LaRhBN (P4/nmm)

The starting structure is a calculated one from the Open Quantum Materials Database.

Structure relaxed by r2SCAN in our DFT code. Relaxed separately: PBEsol (our DFT code) and the machine-learned potential PET-OMAD-S.

Computing times, on virtual CPUs of a shared AMD EPYC server
Method | k-points | One run
r2SCAN (our DFT code) | 9×9×5 | 46 s on 1 CPU
r2SCAN (VASP) | 9×9×5 | not given
PBEsol (our DFT code) | 9×9×5 | 28 s on 1 CPU
r2SCAN+SOC (our DFT code) | 9×9×5 | 2.5 min on 1 CPU
MS0 (VASP) | 9×9×5 | not given
HSE06 (our DFT code) | 9×9×5 | 99 s on 6 CPUs
PET-OMAD-S | n/a | under 1 s on 1 CPU
PBEsol+DMFT (w2dynamics) | 10×10×6 | not given
One run is the wall time to compute the 8-atom cell from scratch, at fixed geometry with those k-points, plus any analysis of its bands, orbitals and charges, which differs between methods. DMFT's k-points and times are for primitive cells, which can have fewer atoms, and one run covers its bands and all the iterations of its loop.

The density of states is a broadened average over interpolated bands, and can be 20% or more from the value at the Fermi level itself.

The crystal is tetragonal (P4/nmm). Its primitive cell in POSCAR format:
LaRhBN
1.0
3.8788 0 0
0 3.8788 0
0 0 7.4762
B N Rh La
2 2 2 2
Direct
0.5 0 0.8556
0 0.5 0.1444
0.5 0 0.66
0 0.5 0.34
0 0 0
0.5 0.5 0
0.5 0 0.3259
0 0.5 0.6741

Property | r2SCAN | PBEsol | PET-OMAD-S
Formation energy (eV/atom) | −1.251 | −1.182 | −1.062
Volume per atom (Å³) | 14.06 | 13.72 | 13.82
Bulk modulus (GPa) | n/a | 181 | n/a
Density of states at E_F (states/eV per atom) | 0.20 | 0.23 | n/a
Shear modulus (GPa) | n/a | 74 | n/a
Debye temperature from elasticity (K) | n/a | 422 | n/a
Highest phonon at Γ (cm⁻¹) | n/a | 969 | 1002

It has no band gap in r2SCAN. It has none in HSE06 either. Dynamical mean-field theory (PBEsol+DMFT in w2dynamics; U = 4.5 eV and J = 0.67 eV on Rh d; a static U of 6 eV on N p; no 4f states) describes the paramagnet at 600 K. Such results depend on U and J, and some true Mott insulators stay metals. The paramagnet is a Fermi liquid. It has a mass enhancement of 1.0 and no large unscreened d moment.

At 0 K, PBEsol finds no imaginary vibration at the zone centre, though PET-OMAD-S finds it unstable against strain.